Relaxed structures: Ca2PF

Films of Ca2PF with (010) faces were cut to different thicknesses. Each has the bulk's composition, and bare surfaces. Indices refer to the conventional cell of the ordered crystal (Pmmn). The in-plane lattice was held at the bulk's, and all atoms relaxed.

Ca2PF (Pmmn), relaxed in PBEsol (GPAW):
{"group": "Pmmn", "origin": 2, "cell": {"a": 3.853, "b": 4.244, "c": 10.181}, "sites": [["Ca", "2a", 0.25, 0.25, 0.8894], ["Ca", "2b", 0.25, 0.75, 0.6155], ["F", "2a", 0.25, 0.25, 0.5283], ["P", "2a", 0.25, 0.25, 0.1765]]}

Ca2PF (Pmmn), relaxed in LDA (SIESTA):
{"group": "Pmmn", "origin": 2, "cell": {"a": 3.816, "b": 4.188, "c": 10.051}, "sites": [["Ca", "2a", 0.25, 0.25, 0.8889], ["Ca", "2b", 0.25, 0.75, 0.614], ["F", "2a", 0.25, 0.25, 0.527], ["P", "2a", 0.25, 0.25, 0.1771]]}

The (010) surface of Ca2PF (Pmmn), 4.2 Å film, relaxed in r2SCAN (VASP):
8
Lattice="10.2261 0 0 0 3.8895 0 0 0 15.1212" pbc="T T F"
Ca 0.281 1.945 6.149
F 5.463 1.945 6.523
P 1.815 0 7.134
Ca 6.542 0 7.252
Ca 3.684 1.945 7.869
P 8.411 1.945 7.987
F 4.763 0 8.599
Ca 9.945 0 8.972

The (010) surface of Ca2PF (Pmmn), 4.2 Å film, relaxed in PBEsol (GPAW):
8
Lattice="10.1815 0 0 0 3.8535 0 0 0 15.1212" pbc="T T F"
Ca 0.256 1.927 6.151
F 5.455 1.927 6.536
P 1.799 0 7.122
Ca 6.519 0 7.28
Ca 3.663 1.927 7.841
P 8.383 1.927 7.999
F 4.726 0 8.585
Ca 9.926 0 8.97

The (010) surface of Ca2PF (Pmmn), 4.2 Å film, relaxed in LDA (SIESTA):
8
Lattice="10.0508 0 0 0 3.8156 0 0 0 15.1212" pbc="T T F"
Ca 0.193 1.908 6.162
F 5.425 1.908 6.57
P 1.772 0 7.035
Ca 6.447 0 7.331
Ca 3.604 1.908 7.79
P 8.279 1.908 8.086
F 4.626 0 8.552
Ca 9.858 0 8.959

The (010) surface of Ca2PF (Pmmn), 6.4 Å film, relaxed in r2SCAN (VASP):
12
Lattice="10.2261 0 0 0 3.8895 0 0 0 17.2424" pbc="T T F"
Ca 6.337 0 6.349
F 4.955 1.945 6.494
P 8.421 1.945 6.53
Ca 0.916 1.945 6.71
P 1.829 0 8.621
F 5.516 0 8.621
Ca 8.825 0 8.621
Ca 4.148 1.945 8.621
Ca 0.916 1.945 10.532
F 4.955 1.945 10.748
P 8.421 1.945 10.712
Ca 6.337 0 10.894

The (010) surface of Ca2PF (Pmmn), 6.4 Å film, relaxed in PBEsol (GPAW):
12
Lattice="10.1815 0 0 0 3.8535 0 0 0 17.2424" pbc="T T F"
Ca 6.306 0 6.383
F 4.94 1.927 6.512
P 8.388 1.927 6.545
Ca 0.913 1.927 6.72
P 1.814 0 8.621
F 5.47 0 8.621
Ca 8.811 0 8.621
Ca 4.117 1.927 8.621
Ca 0.913 1.927 10.523
F 4.94 1.927 10.731
P 8.388 1.927 10.697
Ca 6.306 0 10.86

The (010) surface of Ca2PF (Pmmn), 6.4 Å film, relaxed in LDA (SIESTA):
12
Lattice="10.0508 0 0 0 3.8156 0 0 0 17.2424" pbc="T T F"
Ca 6.214 0 6.441
F 4.868 1.908 6.541
P 8.282 1.908 6.556
Ca 0.914 1.908 6.737
P 1.8 0 8.621
F 5.389 0 8.621
Ca 8.722 0 8.621
Ca 4.054 1.908 8.621
Ca 0.914 1.908 10.506
F 4.868 1.908 10.702
P 8.282 1.908 10.686
Ca 6.214 0 10.802

The (010) surface of Ca2PF (Pmmn), 8.5 Å film, relaxed in r2SCAN (VASP):
16
Lattice="10.2261 0 0 0 3.8895 0 0 0 19.3636" pbc="T T F"
F 4.996 1.945 6.417
Ca 6.4 0 6.458
Ca 0.828 1.945 6.636
P 8.357 1.945 6.85
P 1.841 0 8.339
Ca 4.067 1.945 8.459
F 5.434 0 8.642
Ca 8.959 0 8.796
Ca 1.267 1.945 10.567
F 4.792 1.945 10.722
Ca 6.159 0 10.905
P 8.385 1.945 11.025
P 1.869 0 12.513
Ca 9.398 0 12.727
F 5.23 0 12.947
Ca 3.826 1.945 12.906

The (010) surface of Ca2PF (Pmmn), 8.5 Å film, relaxed in PBEsol (GPAW):
16
Lattice="10.1815 0 0 0 3.8535 0 0 0 19.3636" pbc="T T F"
F 4.984 1.927 6.442
Ca 6.376 0 6.501
Ca 0.82 1.927 6.655
P 8.324 1.927 6.89
P 1.828 0 8.348
Ca 4.043 1.927 8.464
F 5.397 0 8.651
Ca 8.933 0 8.818
Ca 1.249 1.927 10.545
F 4.785 1.927 10.713
Ca 6.138 0 10.9
P 8.354 1.927 11.016
P 1.858 0 12.474
Ca 9.362 0 12.709
F 5.197 0 12.921
Ca 3.806 1.927 12.863

The (010) surface of Ca2PF (Pmmn), 8.5 Å film, relaxed in LDA (SIESTA):
16
Lattice="10.0508 0 0 0 3.8156 0 0 0 19.3636" pbc="T T F"
F 4.909 1.908 6.506
Ca 6.266 0 6.565
Ca 0.819 1.908 6.688
P 8.212 1.908 6.905
P 1.802 0 8.368
Ca 3.984 1.908 8.501
F 5.312 0 8.67
Ca 8.831 0 8.818
Ca 1.22 1.908 10.546
F 4.739 1.908 10.693
Ca 6.066 0 10.863
P 8.249 1.908 10.996
P 1.839 0 12.459
Ca 9.232 0 12.676
Ca 3.784 1.908 12.798
F 5.142 0 12.858
